Relaxed structures: NiAg8

One point defect at a time was put into NiAg8: O interstitial; H interstitial. The perfect cell has 27 atoms. Its lattice was held, and the atoms relaxed.

A neutral O interstitial in NiAg8 (I4/mmm), 27-atom cell, spin-polarized, relaxed in r2SCAN:
{"group": "Fmm2", "cell": {"a": 12.0, "b": 12.18, "c": 12.18}, "sites": [["Ag", "4a", 0, 0, 0.3425], ["Ag", "4a", 0, 0, 0.662], ["Ag", "8c", 0, 0.1622, 0.5046], ["Ag", "8c", 0, 0.1655, 0.1695], ["Ag", "8c", 0, 0.1772, 0.8339], ["Ag", "8d", 0.1679, 0, 0.1673], ["Ag", "8d", 0.1814, 0, 0.8383], ["Ag", "16e", 0.166, 0.1654, 0.3404], ["Ag", "16e", 0.167, 0.1642, 0.6671], ["Ag", "16e", 0.1676, 0.1621, 0.0037], ["Ni", "4a", 0, 0, 0.0303], ["Ni", "8d", 0.1653, 0, 0.5057], ["O", "4a", 0, 0, 0.8818]]}

A neutral O interstitial in NiAg8 (I4/mmm), 27-atom cell, spin-polarized, relaxed in PBEsol:
{"group": "Fmm2", "cell": {"a": 11.907, "b": 12.024, "c": 12.024}, "sites": [["Ag", "4a", 0, 0, 0.3422], ["Ag", "4a", 0, 0, 0.6633], ["Ag", "8c", 0, 0.1622, 0.5052], ["Ag", "8c", 0, 0.1646, 0.1695], ["Ag", "8c", 0, 0.1781, 0.8344], ["Ag", "8d", 0.1668, 0, 0.1677], ["Ag", "8d", 0.1812, 0, 0.8387], ["Ag", "16e", 0.1661, 0.1654, 0.3404], ["Ag", "16e", 0.167, 0.1643, 0.6678], ["Ag", "16e", 0.1673, 0.1623, 0.004], ["Ni", "4a", 0, 0, 0.0257], ["Ni", "8d", 0.165, 0, 0.5059], ["O", "4a", 0, 0, 0.8776]]}

A neutral H interstitial in NiAg8 (I4/mmm), 27-atom cell, relaxed in r2SCAN:
{"group": "Fmm2", "cell": {"a": 12.0, "b": 12.18, "c": 12.18}, "sites": [["Ag", "4a", 0, 0, 0.3429], ["Ag", "4a", 0, 0, 0.6627], ["Ag", "8c", 0, 0.1627, 0.5042], ["Ag", "8c", 0, 0.1642, 0.1688], ["Ag", "8c", 0, 0.1681, 0.8387], ["Ag", "8d", 0.1668, 0, 0.1665], ["Ag", "8d", 0.1708, 0, 0.8421], ["Ag", "16e", 0.1666, 0.164, 0.6684], ["Ag", "16e", 0.1666, 0.1646, 0.3402], ["Ag", "16e", 0.1673, 0.1623, 0.0047], ["H", "4a", 0, 0, 0.8822], ["Ni", "4a", 0, 0, 0.0082], ["Ni", "8d", 0.1668, 0, 0.5051]]}

A neutral H interstitial in NiAg8 (I4/mmm), 27-atom cell, relaxed in PBEsol:
{"group": "Fmm2", "cell": {"a": 11.907, "b": 12.024, "c": 12.024}, "sites": [["Ag", "4a", 0, 0, 0.3424], ["Ag", "4a", 0, 0, 0.6643], ["Ag", "8c", 0, 0.1628, 0.5045], ["Ag", "8c", 0, 0.1644, 0.169], ["Ag", "8c", 0, 0.1679, 0.839], ["Ag", "8d", 0.1668, 0, 0.167], ["Ag", "8d", 0.1702, 0, 0.842], ["Ag", "16e", 0.1666, 0.1647, 0.3401], ["Ag", "16e", 0.1667, 0.1644, 0.6687], ["Ag", "16e", 0.1672, 0.1628, 0.0048], ["H", "4a", 0, 0, 0.8777], ["Ni", "4a", 0, 0, 0.0079], ["Ni", "8d", 0.1668, 0, 0.5052]]}
